Cubic Sn2SiN4 from first principles

Sn2SiN4 was derived from Ge2SiN4 (Fd-3m; itself made from Ge3N4 by substitution) by replacing Ge by Sn.

Method
VASP relaxed the cell in r2SCAN, with PBE PAW potentials (N, Si, Sn_d), a 520 eV cutoff, Gaussian smearing of 0.1 eV. That geometry also served for the hybrid HSEsol (VASP). A copy was also relaxed with PBEsol (VASP).

Computing times, on virtual CPUs of a shared Intel Xeon server
Method | k-points | One run
r2SCAN (VASP) | 6×6×6 | 5.7 min on 1 CPU
PBEsol (VASP) | 6×6×6 | 2.5 min on 1 CPU
HSEsol (VASP) | 4×4×4 | 16 min on 16 CPUs
One run is the wall time to compute the 14-atom cell from scratch, at fixed geometry with those k-points, plus any analysis of its bands, orbitals and charges, which differs between methods.

The hardness isn't simulated, but is estimated as 0.151 times the shear modulus, by Teter's empirical rule. In tests on known covalent crystals, that was typically within 20% of the measured hardness, and at times 50% off. It leaves out the hardening of real samples by alloying, dopants and other defects.

Structure
{"space_group": "Fd-3m (No. 227, origin choice 1)", "abc_angstrom": [8.607, 8.607, 8.607], "angles": [90, 90, 90], "sites": [["N", "32e", 0.1223, 0.1223, 0.3777], ["Si", "8b", 0, 0, 0.5], ["Sn", "16c", 0.125, 0.125, 0.125]]}

Properties
Band gap (eV): r2SCAN gives 2.04, HSEsol gives 2.76, PBEsol gives 1.51
Formation energy (eV/atom): r2SCAN gives −0.171, PBEsol gives −0.181
Volume per atom (Å³): r2SCAN gives 11.38, PBEsol gives 11.41
Bulk modulus (GPa): r2SCAN gives 230, PBEsol gives 218
Vickers hardness estimate (GPa): r2SCAN gives 24.1, PBEsol gives 22.0

In r2SCAN the gap is direct; the valence edge is mainly N p; the conduction edge is mainly N s and Sn s.

Stability
At 0 K, the machine-learned potential MACE-MPA-0 finds no imaginary vibration at the zone centre.